Orthorhombic Ag2Ni2Si2O7 from first principles

The starting structure is that of Na2Zn2Si2O7 (Ama2), with Zn replaced by Ni, and Na replaced by Ag.

VASP relaxed the atoms and the lattice in PBE+U, with PBE PAW potentials (O, Si, Ni_pv, Ag), a 520 eV cutoff, Gaussian smearing of 0.05 eV, U = 6.2 eV on Ni d and 2×5×5 k-points along the computed cell's own vectors. r2SCAN was run once at that geometry, with no U, from the same starting spins. The spins are collinear and spin–orbit coupling is left out, so no moment has an orbital part. An atom's moment is the part within a sphere round it, so the atoms' moments needn't add up to the cell's. In a test, such moments on V to Ni lay typically 0.2 to 0.4 μB from measured ordered moments. In a test, a search of spin orders like the one below ended with antiparallel spins for three in four known antiferromagnets, and with parallel ones for seven in eight ferromagnets.

Computing times, on virtual CPUs of a shared server
Method | k-points | Work | Runs | Total CPU time
PBE+U (VASP) | 2×5×5 | 1 cell of 26 atoms, relaxed | 5 | 6.5 h
r2SCAN (VASP) | 2×5×5 | 1 cell of 26 atoms, fixed geometry | 1 | 90 min
A total includes any relaxation, mostly from another method's geometry, and further runs for band edges, spin states, other properties or references, whose cells and meshes can differ.

The PBE+U formation energy is against the pure elements, each relaxed by the same method but with no U on Ni. It includes the fitted corrections of Wang et al. (2021) that the Materials Project uses: −0.687 eV for each O and −2.541 eV for each Ni. In a test on known compounds, such values lay typically 0.05 eV per atom from measured enthalpies, and over 0.18 in one case of ten. It doesn't show whether the crystal is stable against other compounds.

The crystal is orthorhombic (Ama2). Its 26-atom cell in extended XYZ format, in Å:
26
Lattice="13.7077 0 0 0 4.8795 2.544 0 -4.8795 2.544" pbc="T T T"
O 5.003 0.362 3.387
O 8.705 -0.362 3.387
O 1.851 0.362 3.387
O 11.857 -0.362 3.387
O 6.051 -2.123 3.5
O 7.656 2.123 3.5
O 0.802 -2.123 3.5
O 12.905 2.123 3.5
O 5.108 -1.205 1.153
O 8.6 1.205 1.153
O 1.746 -1.205 1.153
O 11.962 1.205 1.153
O 10.281 1.823 3.163
O 3.427 -1.823 3.163
Si 4.923 -1.153 2.787
Si 8.785 1.153 2.787
Si 1.931 -1.153 2.787
Si 11.777 1.153 2.787
Ni 5.769 2.028 2.787
Ni 7.938 -2.028 2.787
Ni 1.085 2.028 2.787
Ni 12.623 -2.028 2.787
Ag 3.427 -4.448 2.738
Ag 10.281 4.448 2.738
Ag 6.854 0 0.321
Ag 0 0 0.321

Spin moments in μB, in the same order of atoms:
PBE+U: 0.02 0.02 0.02 0.02 0.05 0.05 0.05 0.05 0.03 0.03 0.03 0.03 0.01 0.01 0.01 0.01 0.01 0.01 1.81 1.81 1.81 1.81 0.01 0.01 0.01 0.01
r2SCAN: 0.04 0.04 0.04 0.04 0.09 0.09 0.09 0.09 0.06 0.06 0.06 0.06 0.01 0.01 0.01 0.01 0.01 0.01 1.70 1.70 1.70 1.70 0.01 0.01 0.01 0.01

Property | Method and value
Net spin moment of the 26-atom cell | PBE+U gives 8.00 μB, r2SCAN gives 8.02 μB
Formation energy | PBE+U gives −1.872 eV/atom
Volume | PBE+U gives 13.09 Å³ per atom

In PBE+U the state given has parallel spins, and a gap at the computed k-points. Its spins started with sizes of 3 μB on Ni. The crystal was first relaxed from a start with parallel spins, and two other patterns of signs were then tried at that geometry. The first state is the one given. The nearest other had antiparallel spins that cancel, and lay within 1 meV per atom of Ni of it, above or below. So small a difference leaves the true order open. The relaxation kept the symmetry of the atoms and their starting spins. Any distortions of under 0.02 Å were then averaged out.